Relaxed structures: NaLiNb2O6

In NaLiNb2O6, every Na atom was replaced by K or Ag. Each began in the structure of NaLiNb2O6, and the atoms and the lattice relaxed within its symmetry.

AgLiNb2O6 (R3), relaxed in PBE (Quantum ESPRESSO):
{"group": "R3", "cell": {"a": 5.424, "c": 14.114}, "sites": [["Ag", "3a", 0, 0, 0.7491], ["Li", "3a", 0, 0, 0.291], ["Nb", "3a", 0, 0, 0.5052], ["Nb", "3a", 0, 0, 0.999], ["O", "9b", 0.0013, 0.6055, 0.2352], ["O", "9b", 0.1007, 0.3422, 0.0646]]}

AgLiNb2O6 (R3), held on the lattice of NaLiNb2O6, relaxed in PBE (Quantum ESPRESSO):
{"group": "R3", "cell": {"a": 5.397, "c": 14.011}, "sites": [["Ag", "3a", 0, 0, 0.2515], ["Li", "3a", 0, 0, 0.7111], ["Nb", "3a", 0, 0, 0.0014], ["Nb", "3a", 0, 0, 0.4948], ["O", "9b", 0.0094, 0.433, 0.2681], ["O", "9b", 0.057, 0.7228, 0.0978]]}
